Relaxed structures: C2N2

Hydrostatic pressure was applied to C2N2. The atoms and the lattice relaxed at each pressure.

C2N2 (Pbca), relaxed in rVV10 (our DFT code) (doubtful: two programs disagree under rVV10):
{"group": "Pbca", "cell": {"a": 5.99, "b": 6.955, "c": 6.154}, "sites": [["C", "8c", 0.0951, 0.5479, 0.5314], ["N", "8c", 0.2435, 0.1286, 0.5846]]}

C2N2 (Pbca), relaxed in r2SCAN+D3(BJ) (our DFT code) (doubtful: two programs disagree under rVV10):
{"group": "Pbca", "cell": {"a": 6.085, "b": 7.005, "c": 6.133}, "sites": [["C", "8c", 0.0924, 0.5486, 0.5312], ["N", "8c", 0.2486, 0.6301, 0.5837]]}

C2N2 (Pbca), relaxed in vdW-DF3-opt1 (Quantum ESPRESSO):
{"group": "Pbca", "cell": {"a": 5.869, "b": 6.87, "c": 6.08}, "sites": [["C", "8c", 0.0978, 0.5473, 0.5307], ["N", "8c", 0.2354, 0.1274, 0.583]]}

C2N2 (Pbca), relaxed in r2SCAN+D3(BJ)-ATM (our DFT code):
{"group": "Pbca", "cell": {"a": 6.097, "b": 7.026, "c": 6.149}, "sites": [["C", "8c", 0.0923, 0.5485, 0.5309], ["N", "8c", 0.2483, 0.6297, 0.5829]]}

C2N2 (Pbca), relaxed in LDA (CP2K):
{"group": "Pbca", "cell": {"a": 5.8, "b": 6.672, "c": 6.007}, "sites": [["C", "8c", 0.0976, 0.5481, 0.5334], ["N", "8c", 0.2357, 0.1296, 0.5904]]}

C2N2 (Pbca), at 1 GPa, relaxed in rVV10 (our DFT code):
{"group": "Pbca", "cell": {"a": 5.798, "b": 6.801, "c": 5.939}, "sites": [["C", "8c", 0.1, 0.5478, 0.5293], ["N", "8c", 0.2301, 0.128, 0.5791]]}

C2N2 (Pbca), at 1 GPa, relaxed in r2SCAN+D3(BJ) (our DFT code):
{"group": "Pbca", "cell": {"a": 5.854, "b": 6.843, "c": 5.899}, "sites": [["C", "8c", 0.0981, 0.5484, 0.5286], ["N", "8c", 0.236, 0.1293, 0.5769]]}

C2N2 (Pbca), at 1 GPa, relaxed in r2SCAN+D3(BJ)-ATM (our DFT code):
{"group": "Pbca", "cell": {"a": 5.869, "b": 6.857, "c": 5.909}, "sites": [["C", "8c", 0.0978, 0.5484, 0.5286], ["N", "8c", 0.2367, 0.1293, 0.5767]]}

C2N2 (Pbca), at 2 GPa, relaxed in rVV10 (our DFT code):
{"group": "Pbca", "cell": {"a": 5.688, "b": 6.695, "c": 5.809}, "sites": [["C", "8c", 0.1027, 0.548, 0.5285], ["N", "8c", 0.2226, 0.1279, 0.5768]]}

C2N2 (Pbca), at 2 GPa, relaxed in r2SCAN+D3(BJ) (our DFT code):
{"group": "Pbca", "cell": {"a": 5.734, "b": 6.733, "c": 5.749}, "sites": [["C", "8c", 0.1009, 0.5487, 0.5275], ["N", "8c", 0.2282, 0.1298, 0.5738]]}

C2N2 (Pbca), at 2 GPa, relaxed in r2SCAN+D3(BJ)-ATM (our DFT code):
{"group": "Pbca", "cell": {"a": 5.743, "b": 6.744, "c": 5.761}, "sites": [["C", "8c", 0.1007, 0.5487, 0.5275], ["N", "8c", 0.2287, 0.1297, 0.5739]]}

C2N2 (Pbca), at 3 GPa, relaxed in HSE06+D3 (VASP):
{"group": "Pbca", "cell": {"a": 5.648, "b": 6.705, "c": 5.813}, "sites": [["C", "8c", 0.1026, 0.5487, 0.5284], ["N", "8c", 0.2243, 0.1293, 0.5762]]}

C2N2 (Pbca), at 3 GPa, relaxed in rVV10 (our DFT code):
{"group": "Pbca", "cell": {"a": 5.612, "b": 6.609, "c": 5.709}, "sites": [["C", "8c", 0.1045, 0.5482, 0.528], ["N", "8c", 0.2176, 0.1284, 0.5757]]}

C2N2 (Pbca), at 3 GPa, relaxed in r2SCAN+D3(BJ) (our DFT code):
{"group": "Pbca", "cell": {"a": 5.641, "b": 5.649, "c": 6.643}, "sites": [["C", "8c", 0.0269, 0.1029, 0.951], ["N", "8c", 0.0722, 0.2226, 0.3697]]}

C2N2 (Pbca), at 3 GPa, relaxed in r2SCAN+D3(BJ)-ATM (our DFT code):
{"group": "Pbca", "cell": {"a": 5.652, "b": 5.658, "c": 6.654}, "sites": [["C", "8c", 0.0269, 0.1027, 0.9511], ["N", "8c", 0.0722, 0.2232, 0.3698]]}

C2N2 (Pbca), at 4 GPa, relaxed in HSE06+D3 (VASP):
{"group": "Pbca", "cell": {"a": 5.582, "b": 6.624, "c": 5.706}, "sites": [["C", "8c", 0.1042, 0.549, 0.528], ["N", "8c", 0.2198, 0.1299, 0.5748]]}

C2N2 (Pbca), at 4 GPa, relaxed in rVV10 (our DFT code):
{"group": "Pbca", "cell": {"a": 5.552, "b": 6.536, "c": 5.628}, "sites": [["C", "8c", 0.1059, 0.5485, 0.5277], ["N", "8c", 0.2136, 0.1288, 0.575]]}

C2N2 (Pbca), at 4 GPa, relaxed in r2SCAN+D3(BJ) (our DFT code):
{"group": "Pbca", "cell": {"a": 5.554, "b": 5.584, "c": 6.57}, "sites": [["C", "8c", 0.0264, 0.1043, 0.9507], ["N", "8c", 0.0711, 0.2185, 0.3692]]}

C2N2 (Pbca), at 4 GPa, relaxed in vdW-DF3-opt1 (Quantum ESPRESSO):
{"group": "Pbca", "cell": {"a": 5.492, "b": 6.433, "c": 5.563}, "sites": [["C", "8c", 0.1069, 0.5486, 0.5284], ["N", "8c", 0.2096, 0.1294, 0.5771]]}

C2N2 (Pbca), at 4 GPa, relaxed in r2SCAN+D3(BJ)-ATM (our DFT code):
{"group": "Pbca", "cell": {"a": 5.565, "b": 5.592, "c": 6.58}, "sites": [["C", "8c", 0.0265, 0.1042, 0.9507], ["N", "8c", 0.0712, 0.2189, 0.3693]]}

C2N2 (Pbca), at 4 GPa, relaxed in LDA (SIESTA):
{"group": "Pbca", "cell": {"a": 5.368, "b": 6.152, "c": 5.458}, "sites": [["C", "8c", 0.1121, 0.5494, 0.5305], ["N", "8c", 0.1944, 0.1294, 0.5824]]}
